Relaxed structures: Ag5CuSn2

In Ag5CuSn2, every Cu atom was replaced by Ni, Pd or Au. Each began in the structure of Ag5CuSn2, and the atoms and the lattice relaxed within its symmetry.

Ag5AuSn2 (Pm), held on the lattice of Ag5CuSn2, relaxed in PBEsol:
{"group": "Pm", "cell": {"a": 5.046, "b": 4.705, "c": 5.895, "beta": 90.35}, "sites": [["Ag", "1a", 0.1645, 0, 0.2504], ["Ag", "1a", 0.6766, 0, 0.4975], ["Ag", "1b", 0.3263, 0.5, 0.0033], ["Ag", "1b", 0.8327, 0.5, 0.7515], ["Ag", "1b", 0.8335, 0.5, 0.2493], ["Au", "1a", 0.1674, 0, 0.7486], ["Sn", "1a", 0.67, 0, 0.998], ["Sn", "1b", 0.329, 0.5, 0.5014]]}
